Relaxed structures: Ca2PtZn

A uniaxial stress strained Ca2PtZn along [010]. Positive strain is tensile. Indices refer to the conventional cell of the ordered crystal (Amm2). The atoms and the rest of the lattice relaxed, so that the only stress is the imposed one.

Ca2PtZn (Amm2), -1.6% uniaxial strain along [010], relaxed in PBE (VASP):
{"group": "Amm2", "cell": {"a": 4.367, "b": 4.16, "c": 10.878}, "sites": [["Ca", "2a", 0, 0, 0.8566], ["Ca", "2b", 0.5, 0, 0.1417], ["Pt", "2a", 0, 0, 0.5646], ["Zn", "2b", 0.5, 0, 0.4371]]}

Ca2PtZn (Amm2), -0.8% uniaxial strain along [010], relaxed in PBE (VASP):
{"group": "Amm2", "cell": {"a": 4.359, "b": 4.194, "c": 10.842}, "sites": [["Ca", "2a", 0, 0, 0.8566], ["Ca", "2b", 0.5, 0, 0.1415], ["Pt", "2a", 0, 0, 0.5647], ["Zn", "2b", 0.5, 0, 0.4372]]}

Ca2PtZn (Amm2), +0.8% uniaxial strain along [010], relaxed in PBE (VASP):
{"group": "Amm2", "cell": {"a": 4.344, "b": 4.261, "c": 10.776}, "sites": [["Ca", "2a", 0, 0, 0.8565], ["Ca", "2b", 0.5, 0, 0.1411], ["Pt", "2a", 0, 0, 0.5649], ["Zn", "2b", 0.5, 0, 0.4375]]}

Ca2PtZn (Amm2), +1.6% uniaxial strain along [010], relaxed in PBE (VASP):
{"group": "Amm2", "cell": {"a": 4.336, "b": 4.295, "c": 10.747}, "sites": [["Ca", "2a", 0, 0, 0.8565], ["Ca", "2b", 0.5, 0, 0.1409], ["Pt", "2a", 0, 0, 0.5651], ["Zn", "2b", 0.5, 0, 0.4376]]}

Ca2PtZn (Amm2), +1.6% uniaxial strain along [010], other dimensions held, relaxed in PBE (VASP):
{"group": "Amm2", "cell": {"a": 4.352, "b": 4.295, "c": 10.807}, "sites": [["Ca", "2a", 0, 0, 0.8568], ["Ca", "2b", 0.5, 0, 0.1407], ["Pt", "2a", 0, 0, 0.5645], ["Zn", "2b", 0.5, 0, 0.438]]}
